Relaxed structures: Sc3CoCu2

Films of Sc3CoCu2 were cut with (110) or (101) faces. Each has the bulk's composition, and bare surfaces. Indices refer to the conventional cell of the ordered crystal (P4/mmm). On the cubic axes of the simpler crystal in which Co and Cu aren't told apart, (110) is of the type {110} and (101) is of the type {310}. The in-plane lattice was held at the bulk's, and all atoms relaxed.

Sc3CoCu2 (P4/mmm), spin-polarized, relaxed in r2SCAN:
{"group": "P4/mmm", "cell": {"a": 3.2, "c": 9.668}, "sites": [["Co", "1d", 0.5, 0.5, 0.5], ["Cu", "2h", 0.5, 0.5, 0.1712], ["Sc", "1a", 0, 0, 0], ["Sc", "2g", 0, 0, 0.342]]}

The (110) surface of Sc3CoCu2 (P4/mmm), 8.9 Å film, spin-polarized, relaxed in r2SCAN:
24
Lattice="9.6685 0 0 0 4.525 0 0 0 19.685" pbc="T T F"
Sc 0 2.263 6.383
Sc 3.311 2.263 6.424
Sc 6.357 2.263 6.424
Cu 1.646 0 6.694
Co 4.834 0 6.67
Cu 8.022 0 6.694
Cu 1.638 2.263 8.497
Cu 8.03 2.263 8.497
Co 4.834 2.263 8.646
Sc 0 0 8.739
Sc 3.304 0 8.753
Sc 6.364 0 8.753
Sc 0 2.263 10.946
Sc 3.304 2.263 10.932
Sc 6.364 2.263 10.932
Co 4.834 0 11.039
Cu 1.638 0 11.188
Cu 8.03 0 11.188
Cu 1.646 2.263 12.991
Co 4.834 2.263 13.015
Cu 8.022 2.263 12.991
Sc 0 0 13.302
Sc 3.311 0 13.261
Sc 6.357 0 13.261

The (110) surface of Sc3CoCu2 (P4/mmm), 8.9 Å film, spin-polarized, relaxed in PBEsol:
24
Lattice="9.5914 0 0 0 4.4567 0 0 0 19.685" pbc="T T F"
Sc 0 2.228 6.375
Sc 3.328 2.228 6.475
Sc 6.264 2.228 6.475
Cu 1.642 0 6.729
Cu 7.949 0 6.729
Co 4.796 0 6.846
Cu 1.595 2.228 8.488
Cu 7.996 2.228 8.488
Sc 0 0 8.749
Co 4.796 2.228 8.657
Sc 3.289 0 8.782
Sc 6.303 0 8.782
Sc 0 2.228 10.936
Sc 3.289 2.228 10.903
Sc 6.303 2.228 10.903
Co 4.796 0 11.028
Cu 1.595 0 11.197
Cu 7.996 0 11.197
Co 4.796 2.228 12.839
Cu 1.642 2.228 12.956
Cu 7.949 2.228 12.956
Sc 3.328 0 13.21
Sc 6.264 0 13.21
Sc 0 0 13.31

The (101) surface of Sc3CoCu2 (P4/mmm), 9.0 Å film, spin-polarized, relaxed in r2SCAN:
18
Lattice="10.1841 0 0 0 3.1997 0 0 0 21.0433" pbc="T T F"
Sc 5.666 0 6.626
Cu 1.038 1.6 6.659
Sc 9.037 0 7.363
Co 4.239 1.6 7.862
Sc 2.266 0 8.441
Cu 7.082 1.6 8.387
Cu 10.181 1.6 9.233
Sc 5.108 0 9.722
Sc 8.2 0 10.522
Co 3.108 1.6 10.522
Sc 1.107 0 11.322
Cu 6.218 1.6 11.811
Sc 3.949 0 12.603
Cu 9.317 1.6 12.657
Co 1.976 1.6 13.181
Sc 7.362 0 13.681
Sc 0.549 0 14.417
Cu 5.177 1.6 14.384

The (101) surface of Sc3CoCu2 (P4/mmm), 9.0 Å film, spin-polarized, relaxed in PBEsol:
18
Lattice="10.0959 0 0 0 3.1513 0 0 0 21.0433" pbc="T T F"
Cu 0.867 1.576 6.625
Sc 5.475 0 6.724
Sc 8.842 0 7.35
Co 4.232 1.576 8.031
Sc 2.256 0 8.34
Cu 6.952 1.576 8.464
Cu 10.044 1.576 9.144
Sc 5.028 0 9.867
Sc 8.129 0 10.522
Co 3.081 1.576 10.522
Sc 1.133 0 11.176
Cu 6.213 1.576 11.899
Cu 9.305 1.576 12.579
Sc 3.905 0 12.703
Co 1.929 1.576 13.012
Sc 7.415 0 13.693
Sc 0.686 0 14.319
Cu 5.294 1.576 14.419
